Relaxed structures: BiCoO3

One point defect at a time was put into BiCoO3: O vacancy (2-fold site); Bi-on-Co antisite. The perfect cell has 40 atoms. Its lattice was held, and the atoms relaxed.

BiCoO3 (Pnma), relaxed in PBEsol:
{"group": "Pnma", "cell": {"a": 5.436, "b": 7.507, "c": 5.288}, "sites": [["Bi", "4c", 0.0536, 0.25, 0.5099], ["Co", "4a", 0, 0, 0], ["O", "4c", 0.0242, 0.75, 0.9188], ["O", "8d", 0.2081, 0.5406, 0.2949]]}

A neutral O vacancy (2-fold site) in BiCoO3 (Pnma), 40-atom cell, spin-polarized, relaxed in PBEsol:
39
Lattice="-5.4362 0 -5.2879 5.4362 0 -5.2879 0 -7.5069 5.2879" pbc="T T T"
Bi -0.325 -1.911 -7.89
O 1.12 -3.429 -6.862
O 1.141 -0.364 -6.844
O 3.879 -0.387 -6.411
O -1.583 -0.261 -6.356
O -1.606 -3.438 -6.33
O -0.152 -5.621 -5.74
Co -0.025 -3.754 -5.272
Bi 2.401 -1.882 -5.331
Bi -2.962 -1.834 -5.321
O 0.102 -1.876 -4.838
O 1.525 -4.066 -4.194
O -1.129 -7.242 -3.729
O -1.129 -4.11 -3.722
O -2.516 -1.877 -3.098
O 2.752 -1.853 -2.992
Bi 0.257 -5.713 -2.737
Co -2.698 -3.743 -2.666
Co 2.717 -7.505 -2.627
Co 2.694 -3.768 -2.649
Bi -0.269 -1.818 -2.595
O -2.845 -5.608 -2.218
O 2.583 -5.65 -2.204
O 1.097 -0.23 -1.592
O -1.642 -3.547 -1.073
O -0.046 -5.626 -0.42
Co 0.013 -7.498 0
Bi -2.403 -5.579 0.02
Co -0.008 -3.724 -0.01
Co 0.002 -0.003 -0.008
Bi 2.985 -5.611 0.063
O 0.116 -1.85 0.384
O 1.651 -3.961 1.01
O -3.857 -7.181 1.089
O 1.624 -7.236 1.052
O -1.05 -7.309 1.638
O -1.111 -4.013 1.594
Co 2.706 -7.502 2.639
Bi 0.295 -5.621 2.615

A neutral Bi-on-Co antisite in BiCoO3 (Pnma), 40-atom cell, spin-polarized, relaxed in PBEsol:
{"group": "P-1", "cell": {"a": 7.584, "b": 7.584, "c": 9.182, "alpha": 113.67, "beta": 113.67, "gamma": 91.58}, "sites": [["Bi", "1a", 0, 0, 0], ["Bi", "2i", 0.0955, 0.6328, 0.7416], ["Bi", "2i", 0.1109, 0.1611, 0.7486], ["Bi", "2i", 0.4122, 0.8521, 0.2585], ["Bi", "2i", 0.4146, 0.3517, 0.2619], ["Co", "1c", 0, 0.5, 0], ["Co", "1d", 0.5, 0, 0], ["Co", "1e", 0.5, 0.5, 0], ["Co", "2i", 0.2496, 0.7525, 0.4988], ["Co", "2i", 0.2507, 0.2543, 0.5104], ["O", "2i", 0.0232, 0.313, 0.5464], ["O", "2i", 0.0817, 0.3051, 0.0581], ["O", "2i", 0.0825, 0.1035, 0.279], ["O", "2i", 0.1523, 0.6849, 0.2495], ["O", "2i", 0.2265, 0.0208, 0.5445], ["O", "2i", 0.2316, 0.5312, 0.9588], ["O", "2i", 0.2719, 0.4855, 0.4661], ["O", "2i", 0.2958, 0.9719, 0.0485], ["O", "2i", 0.3403, 0.8251, 0.7491], ["O", "2i", 0.4284, 0.4086, 0.7561], ["O", "2i", 0.4309, 0.2334, 0.9697], ["O", "2i", 0.4808, 0.1873, 0.4674]]}
